Relaxed structures: SrSiO3

Superlattices of SrSiO3 and SrGeO3 were built with (110) interfaces. Each has n planes of Si and then n of Ge, and n was varied. Each stands free: its atoms and lattice relaxed, so the two kinds of layer share one in-plane lattice. The two pure crystals are given unstrained, in the same structure.

SrSiO3 (Pm-3m), relaxed in r2SCAN (VASP):
{"group": "Pm-3m", "cell": {"a": 3.662}, "sites": [["O", "3c", 0, 0.5, 0.5], ["Si", "1b", 0.5, 0.5, 0.5], ["Sr", "1a", 0, 0, 0]]}

SrSiO3 (Pm-3m), relaxed in BEEF-vdW (VASP):
{"group": "Pm-3m", "cell": {"a": 3.701}, "sites": [["O", "3c", 0, 0.5, 0.5], ["Si", "1b", 0.5, 0.5, 0.5], ["Sr", "1a", 0, 0, 0]]}

Sr2SiGeO6 (P4/mmm), 1 + 1 superlattice, relaxed in PBEsol (VASP):
{"group": "P4/mmm", "cell": {"a": 5.271, "c": 3.742}, "sites": [["Ge", "1d", 0.5, 0.5, 0.5], ["O", "1a", 0, 0, 0], ["O", "1c", 0.5, 0.5, 0], ["O", "4k", 0.2428, 0.2428, 0.5], ["Si", "1b", 0, 0, 0.5], ["Sr", "2f", 0, 0.5, 0]]}

Sr2SiGeO6 (P4/mmm), 1 + 1 superlattice, relaxed in LDA (GPAW):
{"group": "P4/mmm", "cell": {"a": 5.229, "c": 3.714}, "sites": [["Ge", "1d", 0.5, 0.5, 0.5], ["O", "1a", 0, 0, 0], ["O", "1c", 0.5, 0.5, 0], ["O", "4k", 0.243, 0.243, 0.5], ["Si", "1b", 0, 0, 0.5], ["Sr", "2f", 0, 0.5, 0]]}

Sr2SiGeO6 (P4/mmm), 1 + 1 superlattice, relaxed in BEEF-vdW (VASP):
{"group": "P4/mmm", "cell": {"a": 5.339, "c": 3.796}, "sites": [["Ge", "1d", 0.5, 0.5, 0.5], ["O", "1a", 0, 0, 0], ["O", "1c", 0.5, 0.5, 0], ["O", "4k", 0.2422, 0.2422, 0.5], ["Si", "1b", 0, 0, 0.5], ["Sr", "2f", 0, 0.5, 0]]}

Sr2SiGeO6 (Pmma), 2 + 2 superlattice, relaxed in PBEsol (VASP):
{"group": "Pmma", "cell": {"a": 5.269, "b": 3.741, "c": 10.552}, "sites": [["Ge", "2f", 0.25, 0.5, 0.6294], ["O", "2b", 0, 0.5, 0], ["O", "2d", 0, 0.5, 0.5], ["O", "2e", 0.25, 0, 0.1208], ["O", "2e", 0.25, 0, 0.6296], ["O", "4j", 0.0089, 0.5, 0.2428], ["Si", "2f", 0.25, 0.5, 0.121], ["Sr", "2e", 0.25, 0, 0.3716], ["Sr", "2e", 0.25, 0, 0.8781]]}

Sr2SiGeO6 (Pmma), 2 + 2 superlattice, relaxed in BEEF-vdW (VASP):
{"group": "Pmma", "cell": {"a": 5.338, "b": 3.794, "c": 10.69}, "sites": [["Ge", "2f", 0.25, 0.5, 0.6296], ["O", "2b", 0, 0.5, 0], ["O", "2d", 0, 0.5, 0.5], ["O", "2e", 0.25, 0, 0.1207], ["O", "2e", 0.25, 0, 0.63], ["O", "4j", 0.0097, 0.5, 0.2423], ["Si", "2f", 0.25, 0.5, 0.121], ["Sr", "2e", 0.25, 0, 0.3712], ["Sr", "2e", 0.25, 0, 0.8785]]}

SrGeO3 (Pm-3m), relaxed in r2SCAN (VASP):
{"group": "Pm-3m", "cell": {"a": 3.809}, "sites": [["Ge", "1b", 0.5, 0.5, 0.5], ["O", "3c", 0, 0.5, 0.5], ["Sr", "1a", 0, 0, 0]]}

SrGeO3 (Pm-3m), relaxed in PBEsol (VASP):
{"group": "Pm-3m", "cell": {"a": 3.808}, "sites": [["Ge", "1b", 0.5, 0.5, 0.5], ["O", "3c", 0, 0.5, 0.5], ["Sr", "1a", 0, 0, 0]]}

SrGeO3 (Pm-3m), relaxed in BEEF-vdW (VASP):
{"group": "Pm-3m", "cell": {"a": 3.867}, "sites": [["Ge", "1b", 0.5, 0.5, 0.5], ["O", "3c", 0, 0.5, 0.5], ["Sr", "1a", 0, 0, 0]]}
